Relaxed structures: Zn2SbN3

Superlattices of Zn2SbN3 and Mg2SbN3 were built with (001) interfaces. Each has n planes of Zn and then n of Mg, and n was varied. Each stands free: its atoms and lattice relaxed, so the two kinds of layer share one in-plane lattice. The two pure crystals are given unstrained, in the same structure.

Zn2SbN3 (Cmc21), relaxed in HSE06 (VASP):
{"group": "Cmc2_1", "cell": {"a": 10.025, "b": 5.772, "c": 5.395}, "sites": [["N", "4a", 0, 0.3451, 0.3685], ["N", "8b", 0.1634, 0.1695, 0.8807], ["Sb", "4a", 0, 0.3228, 0.9926], ["Zn", "8b", 0.1722, 0.1619, 0.5034]]}

Zn2SbN3 (Cmc21), relaxed in r2SCAN (VASP):
{"group": "Cmc2_1", "cell": {"a": 9.999, "b": 5.759, "c": 5.401}, "sites": [["N", "4a", 0, 0.3423, 0.3709], ["N", "8b", 0.1647, 0.1679, 0.879], ["Sb", "4a", 0, 0.3217, 0.993], ["Zn", "8b", 0.1723, 0.1624, 0.5037]]}

MgZnSbN3 (Cm), 1 + 1 superlattice, relaxed in PBEsol (VASP):
{"group": "Cm", "cell": {"a": 5.822, "b": 10.13, "c": 5.383, "beta": 90.25}, "sites": [["Mg", "4b", 0.3384, 0.3287, 0.9977], ["N", "2a", 0.1567, 0.5, 0.8736], ["N", "2a", 0.3398, 0, 0.3734], ["N", "4b", 0.172, 0.1625, 0.8783], ["N", "4b", 0.33, 0.3355, 0.3845], ["Sb", "2a", 0.1762, 0.5, 0.4933], ["Sb", "2a", 0.3227, 0, 0.9906], ["Zn", "4b", 0.1619, 0.1717, 0.5033]]}

MgZnSbN3 (Cm), 1 + 1 superlattice, relaxed in r2SCAN (VASP):
{"group": "Cm", "cell": {"a": 5.824, "b": 10.131, "c": 5.381, "beta": 90.22}, "sites": [["Mg", "4b", 0.1617, 0.1712, 0.0023], ["N", "2a", 0.1575, 0.5, 0.6284], ["N", "2a", 0.3445, 0, 0.1278], ["N", "4b", 0.1709, 0.1634, 0.6161], ["N", "4b", 0.3276, 0.338, 0.1195], ["Sb", "2a", 0.177, 0.5, 0.0092], ["Sb", "2a", 0.3238, 0, 0.5068], ["Zn", "4b", 0.3385, 0.328, 0.4966]]}

MgZnSbN3 (Cm), 2 + 2 superlattice, relaxed in HSE06 (VASP):
{"group": "Cm", "cell": {"a": 5.828, "b": 10.137, "c": 10.746, "beta": 90.09}, "sites": [["Mg", "4b", 0.1623, 0.1696, 0.9981], ["Mg", "4b", 0.3401, 0.3287, 0.2487], ["N", "2a", 0.1541, 0.5, 0.6858], ["N", "2a", 0.1541, 0.5, 0.1845], ["N", "2a", 0.3454, 0, 0.9328], ["N", "2a", 0.3469, 0, 0.4367], ["N", "4b", 0.1693, 0.1633, 0.6925], ["N", "4b", 0.1756, 0.1605, 0.1904], ["N", "4b", 0.3255, 0.3387, 0.9422], ["N", "4b", 0.3291, 0.3378, 0.4417], ["Sb", "2a", 0.1737, 0.5, 0.9952], ["Sb", "2a", 0.1781, 0.5, 0.4971], ["Sb", "2a", 0.3234, 0, 0.7444], ["Sb", "2a", 0.3247, 0, 0.2469], ["Zn", "4b", 0.1606, 0.1736, 0.5017], ["Zn", "4b", 0.3372, 0.3282, 0.7524]]}

MgZnSbN3 (Cm), 2 + 2 superlattice, relaxed in PBEsol (VASP):
{"group": "Cm", "cell": {"a": 5.819, "b": 10.122, "c": 10.775, "beta": 90.12}, "sites": [["Mg", "4b", 0.1597, 0.1713, 0.7507], ["Mg", "4b", 0.3377, 0.3306, 0.0024], ["N", "2a", 0.1578, 0.5, 0.5606], ["N", "2a", 0.1582, 0.5, 0.0667], ["N", "2a", 0.3411, 0, 0.3119], ["N", "2a", 0.3422, 0, 0.8144], ["N", "4b", 0.1679, 0.1644, 0.5579], ["N", "4b", 0.1736, 0.1626, 0.0601], ["N", "4b", 0.3253, 0.3382, 0.8106], ["N", "4b", 0.3339, 0.3343, 0.3088], ["Sb", "2a", 0.1756, 0.5, 0.7525], ["Sb", "2a", 0.1784, 0.5, 0.2562], ["Sb", "2a", 0.3201, 0, 0.502], ["Sb", "2a", 0.326, 0, 0.0053], ["Zn", "4b", 0.1641, 0.1716, 0.2477], ["Zn", "4b", 0.3381, 0.3264, 0.4977]]}

MgZnSbN3 (Cm), 2 + 2 superlattice, relaxed in r2SCAN (VASP):
{"group": "Cm", "cell": {"a": 5.822, "b": 10.125, "c": 10.769, "beta": 90.1}, "sites": [["Mg", "4b", 0.1625, 0.1695, 0.9978], ["Mg", "4b", 0.3399, 0.3287, 0.249], ["N", "2a", 0.1562, 0.5, 0.1852], ["N", "2a", 0.1566, 0.5, 0.6869], ["N", "2a", 0.3434, 0, 0.9332], ["N", "2a", 0.3444, 0, 0.438], ["N", "4b", 0.1675, 0.1645, 0.6918], ["N", "4b", 0.1747, 0.1613, 0.1897], ["N", "4b", 0.3263, 0.3379, 0.941], ["N", "4b", 0.3309, 0.3367, 0.4416], ["Sb", "2a", 0.1744, 0.5, 0.9951], ["Sb", "2a", 0.1793, 0.5, 0.4975], ["Sb", "2a", 0.3222, 0, 0.7442], ["Sb", "2a", 0.3239, 0, 0.2472], ["Zn", "4b", 0.1614, 0.1738, 0.5022], ["Zn", "4b", 0.3365, 0.3281, 0.7525]]}

Mg2SbN3 (Cmc21), relaxed in HSE06 (VASP):
{"group": "Cmc2_1", "cell": {"a": 10.253, "b": 5.891, "c": 5.341}, "sites": [["Mg", "8b", 0.1704, 0.1619, 0.4967], ["N", "4a", 0, 0.3477, 0.3717], ["N", "8b", 0.1603, 0.1749, 0.8866], ["Sb", "4a", 0, 0.3248, 0.991]]}

Mg2SbN3 (Cmc21), relaxed in PBEsol (VASP):
{"group": "Cmc2_1", "cell": {"a": 10.282, "b": 5.908, "c": 5.358}, "sites": [["Mg", "8b", 0.1702, 0.162, 0.4965], ["N", "4a", 0, 0.345, 0.3741], ["N", "8b", 0.1613, 0.1741, 0.8857], ["Sb", "4a", 0, 0.3244, 0.9908]]}
